Computed properties of Hf4PbC2Se (P-6m2)

This crystal was derived from Zr4SnC2Se (P-6m2) by replacing Sn by Pb, then replacing Zr by Hf.

Structure relaxed by r2SCAN in our DFT code. Also run on that structure: RPA@r2SCAN (VASP). Relaxed separately: PBEsol (our DFT code).

Computing times, on virtual CPUs of a shared Intel Xeon server
Method | k-points | One run
r2SCAN (our DFT code) | 14×14×3 | 2.2 min on 2 CPUs
r2SCAN (GPAW) | 14×14×3 | not given
PBEsol (our DFT code) | 14×14×3 | 6.1 min on 6 CPUs
TM (VASP) | 14×14×3 | not given
r2SCAN+SOC (our DFT code) | 14×14×3 | 8 min on 2 CPUs
HSE06 (our DFT code) | 11×11×3 | 2.9 min on 12 CPUs
RPA@r2SCAN (VASP) | n/a | not given
One run is the wall time to compute the 8-atom cell from scratch, at fixed geometry with those k-points, plus any analysis of its bands, orbitals and charges, which differs between methods. The RPA's time for a cell covers about twenty starts of its program, on the primitive cell and several k-meshes, which count as one run.

The formation energy's elemental references include diamond-cubic C. The RPA's numerical error is about 5 meV per atom in a crystal with a clear gap and 15 in one without, or at times three times that, so it doesn't resolve smaller differences. The density of states is a broadened average over interpolated bands, and can be 20% or more from the value at the Fermi level itself.

The crystal is hexagonal (P-6m2). Its primitive cell in JSON:
{"lattice_angstrom": [[-1.7013, -2.9467, 0.0], [3.4026, 0.0, 0.0], [0.0, 0.0, 13.4983]], "species": ["C", "C", "Se", "Hf", "Hf", "Hf", "Hf", "Pb"], "fractional": [[0.6667, 0.3333, 0.2687], [0.6667, 0.3333, 0.7313], [0.3333, 0.6667, 0.5], [0.0, 0.0, 0.3567], [0.0, 0.0, 0.6433], [0.3333, 0.6667, 0.1815], [0.3333, 0.6667, 0.8185], [0.0, 0.0, 0.0]]}

At 0 K, the machine-learned potential PET-OMat-S finds no imaginary vibration in a supercell of 32 atoms.

Method | Formation energy (eV/atom) | Volume per atom (Å³) | Density of states at E_F (states/eV per atom)
r2SCAN | −1.045 | 16.92 | 0.27
PBEsol | −0.980 | 16.51 | 0.31
RPA@r2SCAN | −0.977 | n/a | n/a

It has no band gap in r2SCAN, and the states at the Fermi level are mainly Hf d. It has none in HSE06 either.